Relaxed structures: BaGdO2

Films of BaGdO2 with (11-20) faces were cut to different thicknesses. Each has the bulk's composition, and bare surfaces. Indices refer to the conventional cell of the ordered crystal (R-3m). The in-plane lattice was held at the bulk's, and all atoms relaxed.

BaGdO2 (R-3m), spin-polarized, relaxed in r2SCAN (VASP):
{"group": "R-3m", "cell": {"a": 3.578, "c": 18.771}, "sites": [["Ba", "3a", 0, 0, 0], ["Gd", "3b", 0, 0, 0.5], ["O", "6c", 0, 0, 0.2297]]}

The (11-20) surface of BaGdO2 (R-3m), 3.5 Å film, spin-polarized, relaxed in PBEsol (our DFT code):
8
Lattice="6.5043 0 0 -1.9321 5.8282 0 0 0 14.7725" pbc="T T F"
Ba -0.966 2.914 6.084
Gd 3.252 0 6.676
O 1.35 1.259 7.086
O 3.222 4.569 7.086
O 4.188 1.655 7.686
O 0.384 4.173 7.686
Gd 2.286 2.914 8.096
Ba 0 0 8.688

The (11-20) surface of BaGdO2 (R-3m), 3.5 Å film, spin-polarized, relaxed in r2SCAN (VASP):
8
Lattice="6.5883 0.0079 0 -1.9501 5.8823 0 0 0 14.7725" pbc="T T F"
Ba -0.975 2.941 6.061
Gd 3.294 0.004 6.662
O 1.379 1.259 7.109
O 3.259 4.631 7.109
O 4.234 1.69 7.663
O 0.404 4.2 7.663
Gd 2.319 2.945 8.11
Ba 0 0 8.711

The (11-20) surface of BaGdO2 (R-3m), 5.3 Å film, spin-polarized, relaxed in PBEsol (our DFT code):
12
Lattice="6.5043 0 0 -1.9321 5.8282 0 0 0 16.545" pbc="T T F"
Ba -0.966 2.914 6.069
Gd 3.252 0 6.583
O 1.482 1.442 6.71
O 3.09 4.386 6.71
Ba 0 0 8.273
O 4.095 1.339 8.273
Gd 2.286 2.914 8.273
O 0.477 4.489 8.273
O 1.482 1.442 9.835
O 3.09 4.386 9.835
Gd 3.252 0 9.962
Ba -0.966 2.914 10.476

The (11-20) surface of BaGdO2 (R-3m), 7.1 Å film, spin-polarized, relaxed in PBEsol (our DFT code):
16
Lattice="6.5043 0 0 -1.9321 5.8282 0 0 0 18.3175" pbc="T T F"
Ba -0.966 2.914 6.013
Gd 3.252 0 6.608
O 1.426 1.471 6.782
O 3.146 4.357 6.782
O 4.09 1.377 8.145
O 0.482 4.451 8.145
Ba 0 0 8.235
Gd 2.286 2.914 8.165
Ba -0.966 2.914 10.082
Gd 3.252 0 10.153
O 1.448 1.537 10.172
O 3.124 4.291 10.172
O 4.112 1.443 11.535
O 0.46 4.385 11.535
Gd 2.286 2.914 11.709
Ba 0 0 12.304

The (11-20) surface of BaGdO2 (R-3m), 7.1 Å film, spin-polarized, relaxed in r2SCAN (VASP):
16
Lattice="6.5883 0.0079 0 -1.9501 5.8823 0 0 0 18.3175" pbc="T T F"
Ba -0.975 2.941 5.919
Gd 3.294 0.004 6.563
O 1.453 1.468 6.792
O 3.185 4.422 6.792
Ba 0 0 8.233
O 4.146 1.389 8.161
Gd 2.319 2.945 8.164
O 0.492 4.501 8.161
Ba -0.975 2.941 10.084
Gd 3.294 0.004 10.154
O 1.467 1.56 10.157
O 3.171 4.33 10.157
O 4.16 1.481 11.526
O 0.478 4.409 11.526
Gd 2.319 2.945 11.755
Ba 0 0 12.399
